Magnetic moments of Pb3Fe2Ge4O14 (P321)

The starting structure is that of Pb3Ga2Ge4O14 (P321), with Ga replaced by Fe.

Method
VASP relaxed the atoms and the lattice in PBE+U, with PBE PAW potentials (O, Fe_pv, Ge_d, Pb_d), a 520 eV cutoff, Gaussian smearing of 0.05 eV, U = 5.3 eV on Fe d and 3×3×5 k-points along the computed cell's own vectors. r2SCAN was run once at that geometry, with no U, from the same starting spins. The spins are collinear and spin–orbit coupling is left out, so no moment has an orbital part. An atom's moment is the part within a sphere round it, so the atoms' moments needn't add up to the cell's. In a test, such moments on V to Ni lay typically 0.2 to 0.4 μB from measured ordered moments. In a test, a search of spin orders like the one below ended with antiparallel spins for three in four known antiferromagnets, and with parallel ones for seven in eight ferromagnets.

Computing times, on virtual CPUs of a shared server
Method | k-points | Work | Runs | Total CPU time
PBE+U (VASP) | 3×3×5 | 1 cell of 23 atoms, relaxed | 4 | 80 min
r2SCAN (VASP) | 3×3×5 | 1 cell of 23 atoms, fixed geometry | 1 | 35 min
A total includes any relaxation, mostly from another method's geometry, and further runs for band edges, spin states, other properties or references, whose cells and meshes can differ.

The PBE+U formation energy is against the pure elements, each relaxed by the same method but with no U on Fe. It includes the fitted corrections of Wang et al. (2021) that the Materials Project uses: −0.687 eV for each O and −2.256 eV for each Fe. In a test on known compounds, such values lay typically 0.05 eV per atom from measured enthalpies, and over 0.18 in one case of ten. It doesn't show whether the crystal is stable against other compounds.

Results
Property | Method and value
Net spin moment of the 23-atom cell | PBE+U gives 0.00 μB, r2SCAN gives 0.00 μB
Formation energy | PBE+U gives −1.858 eV/atom
Volume | PBE+U gives 13.91 Å³ per atom

In PBE+U the state given has antiparallel spins that cancel, and a gap at the computed k-points. Its spins started with sizes of 5 μB on Fe. The crystal was first relaxed from a start with parallel spins, and one other pattern of signs was then tried at that geometry. That lay 2 meV per atom of Fe below the first state, so it was relaxed in its turn and is the one given. The first had parallel spins, with a net moment of 10.00 μB for this cell. So small a difference leaves the true order open. The relaxation kept the symmetry of the atoms and their starting spins. Any distortions of under 0.02 Å were then averaged out.

Structure
The crystal is trigonal (P321). Its 23-atom cell in JSON:
{"lattice_angstrom": [[8.6295, 0.0, 0.0], [-4.3147, 7.4733, 0.0], [0.0, 0.0, 4.9599]], "species": ["O", "O", "O", "O", "O", "O", "O", "O", "O", "O", "O", "O", "O", "O", "Fe", "Fe", "Ge", "Ge", "Ge", "Ge", "Pb", "Pb", "Pb"], "fractional": [[0.6667, 0.3333, 0.8482], [0.5565, 0.7115, 0.668], [0.2885, 0.845, 0.668], [0.7942, 0.9137, 0.2336], [0.1195, 0.2058, 0.2336], [0.845, 0.2885, 0.332], [0.8805, 0.0863, 0.7664], [0.4435, 0.155, 0.332], [0.7115, 0.5565, 0.332], [0.0863, 0.8805, 0.2336], [0.9137, 0.7942, 0.7664], [0.155, 0.4435, 0.668], [0.3333, 0.6667, 0.1518], [0.2058, 0.1195, 0.7664], [0.6667, 0.3333, 0.4838], [0.3333, 0.6667, 0.5162], [0.2422, 0.0, 0.5], [0.0, 0.0, 0.0], [0.0, 0.2422, 0.5], [0.7578, 0.7578, 0.5], [0.5776, 0.0, 0.0], [0.0, 0.5776, 0.0], [0.4224, 0.4224, 0.0]]}

Spin moments in μB, in the same order of atoms:
PBE+U: 0.24 −0.10 −0.10 0.00 0.00 0.10 0.00 0.10 0.10 0.00 0.00 −0.10 −0.24 0.00 4.18 −4.18 0.00 0.00 0.00 0.00 0.00 0.00 0.00
r2SCAN: 0.32 −0.13 −0.13 0.01 0.01 0.13 −0.01 0.13 0.13 0.01 −0.01 −0.13 −0.32 −0.01 3.97 −3.97 0.00 0.00 0.00 0.00 0.00 0.00 0.00